Relaxed structures: Hf2Sn3Te10

Biaxial strain was applied to Hf2Sn3Te10 in the (0001) plane. Positive strain is tensile. The atoms and the rest of the lattice relaxed, so that the only stress is the imposed one.

Hf2Sn3Te10 (P-3m1), relaxed in rev-vdW-DF2 (Quantum ESPRESSO):
{"group": "P-3m1", "cell": {"a": 4.06, "c": 33.157}, "sites": [["Hf", "2c", 0, 0, 0.201], ["Sn", "1a", 0, 0, 0], ["Sn", "2c", 0, 0, 0.4023], ["Te", "2d", "1/3", "2/3", 0.0544], ["Te", "2d", "1/3", "2/3", 0.2528], ["Te", "2d", "1/3", "2/3", 0.4584], ["Te", "2d", "1/3", "2/3", 0.6523], ["Te", "2d", "1/3", "2/3", 0.8507]]}

Hf2Sn3Te10 (P-3m1), -2% biaxial strain in the (0001) plane, relaxed in r2SCAN+D3(BJ) (VASP):
{"group": "P-3m1", "cell": {"a": 3.97, "c": 34.301}, "sites": [["Hf", "2c", 0, 0, 0.1999], ["Sn", "1a", 0, 0, 0], ["Sn", "2c", 0, 0, 0.3999], ["Te", "2d", "1/3", "2/3", 0.0523], ["Te", "2d", "1/3", "2/3", 0.2507], ["Te", "2d", "1/3", "2/3", 0.4525], ["Te", "2d", "1/3", "2/3", 0.6525], ["Te", "2d", "1/3", "2/3", 0.8509]]}

Hf2Sn3Te10 (P-3m1), -2% biaxial strain in the (0001) plane, relaxed in rev-vdW-DF2 (Quantum ESPRESSO):
{"group": "P-3m1", "cell": {"a": 3.978, "c": 33.959}, "sites": [["Hf", "2c", 0, 0, 0.2006], ["Sn", "1a", 0, 0, 0], ["Sn", "2c", 0, 0, 0.4017], ["Te", "2d", "1/3", "2/3", 0.0542], ["Te", "2d", "1/3", "2/3", 0.2523], ["Te", "2d", "1/3", "2/3", 0.4573], ["Te", "2d", "1/3", "2/3", 0.6528], ["Te", "2d", "1/3", "2/3", 0.8511]]}

Hf2Sn3Te10 (P-3m1), -1% biaxial strain in the (0001) plane, relaxed in r2SCAN+D3(BJ) (VASP):
{"group": "P-3m1", "cell": {"a": 4.011, "c": 34.1}, "sites": [["Hf", "2c", 0, 0, 0.1998], ["Sn", "1a", 0, 0, 0], ["Sn", "2c", 0, 0, 0.3999], ["Te", "2d", "1/3", "2/3", 0.0523], ["Te", "2d", "1/3", "2/3", 0.2505], ["Te", "2d", "1/3", "2/3", 0.4524], ["Te", "2d", "1/3", "2/3", 0.6524], ["Te", "2d", "1/3", "2/3", 0.8508]]}

Hf2Sn3Te10 (P-3m1), -1% biaxial strain in the (0001) plane, relaxed in rev-vdW-DF2 (Quantum ESPRESSO):
{"group": "P-3m1", "cell": {"a": 4.019, "c": 33.582}, "sites": [["Hf", "2c", 0, 0, 0.2009], ["Sn", "1a", 0, 0, 0], ["Sn", "2c", 0, 0, 0.402], ["Te", "2d", "1/3", "2/3", 0.0542], ["Te", "2d", "1/3", "2/3", 0.2526], ["Te", "2d", "1/3", "2/3", 0.4578], ["Te", "2d", "1/3", "2/3", 0.6524], ["Te", "2d", "1/3", "2/3", 0.8509]]}

Hf2Sn3Te10 (P-3m1), +1% biaxial strain in the (0001) plane, relaxed in r2SCAN+D3(BJ) (VASP):
{"group": "P-3m1", "cell": {"a": 4.092, "c": 33.459}, "sites": [["Hf", "2c", 0, 0, 0.2], ["Sn", "1a", 0, 0, 0], ["Sn", "2c", 0, 0, 0.4004], ["Te", "2d", "1/3", "2/3", 0.0524], ["Te", "2d", "1/3", "2/3", 0.2504], ["Te", "2d", "1/3", "2/3", 0.4531], ["Te", "2d", "1/3", "2/3", 0.6521], ["Te", "2d", "1/3", "2/3", 0.8504]]}

Hf2Sn3Te10 (P-3m1), +1% biaxial strain in the (0001) plane, relaxed in rev-vdW-DF2 (Quantum ESPRESSO):
{"group": "P-3m1", "cell": {"a": 4.1, "c": 32.758}, "sites": [["Hf", "2c", 0, 0, 0.2016], ["Sn", "1a", 0, 0, 0], ["Sn", "2c", 0, 0, 0.4033], ["Te", "2d", "1/3", "2/3", 0.0545], ["Te", "2d", "1/3", "2/3", 0.2535], ["Te", "2d", "1/3", "2/3", 0.4597], ["Te", "2d", "1/3", "2/3", 0.6514], ["Te", "2d", "1/3", "2/3", 0.8501]]}

Hf2Sn3Te10 (P-3m1), +2% biaxial strain in the (0001) plane, relaxed in r2SCAN+D3(BJ) (VASP):
{"group": "P-3m1", "cell": {"a": 4.132, "c": 33.007}, "sites": [["Hf", "2c", 0, 0, 0.2003], ["Sn", "1a", 0, 0, 0], ["Sn", "2c", 0, 0, 0.401], ["Te", "2d", "1/3", "2/3", 0.0526], ["Te", "2d", "1/3", "2/3", 0.2508], ["Te", "2d", "1/3", "2/3", 0.4538], ["Te", "2d", "1/3", "2/3", 0.6518], ["Te", "2d", "1/3", "2/3", 0.8502]]}

Hf2Sn3Te10 (P-3m1), +2% biaxial strain in the (0001) plane, relaxed in rev-vdW-DF2 (Quantum ESPRESSO):
{"group": "P-3m1", "cell": {"a": 4.14, "c": 32.357}, "sites": [["Hf", "2c", 0, 0, 0.2023], ["Sn", "1a", 0, 0, 0], ["Sn", "2c", 0, 0, 0.4046], ["Te", "2d", "1/3", "2/3", 0.0547], ["Te", "2d", "1/3", "2/3", 0.2543], ["Te", "2d", "1/3", "2/3", 0.4614], ["Te", "2d", "1/3", "2/3", 0.65], ["Te", "2d", "1/3", "2/3", 0.8494]]}

Hf2Sn3Te10 (P-3m1), +2% biaxial strain in the (0001) plane, other dimensions held, relaxed in r2SCAN+D3(BJ) (VASP):
{"group": "P-3m1", "cell": {"a": 4.132, "c": 33.858}, "sites": [["Hf", "2c", 0, 0, 0.2003], ["Sn", "1a", 0, 0, 0], ["Sn", "2c", 0, 0, 0.4009], ["Te", "2d", "1/3", "2/3", 0.0515], ["Te", "2d", "1/3", "2/3", 0.2497], ["Te", "2d", "1/3", "2/3", 0.4526], ["Te", "2d", "1/3", "2/3", 0.6507], ["Te", "2d", "1/3", "2/3", 0.8492]]}

Hf2Sn3Te10 (P-3m1), +2% biaxial strain in the (0001) plane, other dimensions held, relaxed in rev-vdW-DF2 (Quantum ESPRESSO):
{"group": "P-3m1", "cell": {"a": 4.14, "c": 33.176}, "sites": [["Hf", "2c", 0, 0, 0.2021], ["Sn", "1a", 0, 0, 0], ["Sn", "2c", 0, 0, 0.4044], ["Te", "2d", "1/3", "2/3", 0.0537], ["Te", "2d", "1/3", "2/3", 0.2529], ["Te", "2d", "1/3", "2/3", 0.4597], ["Te", "2d", "1/3", "2/3", 0.6493], ["Te", "2d", "1/3", "2/3", 0.8486]]}
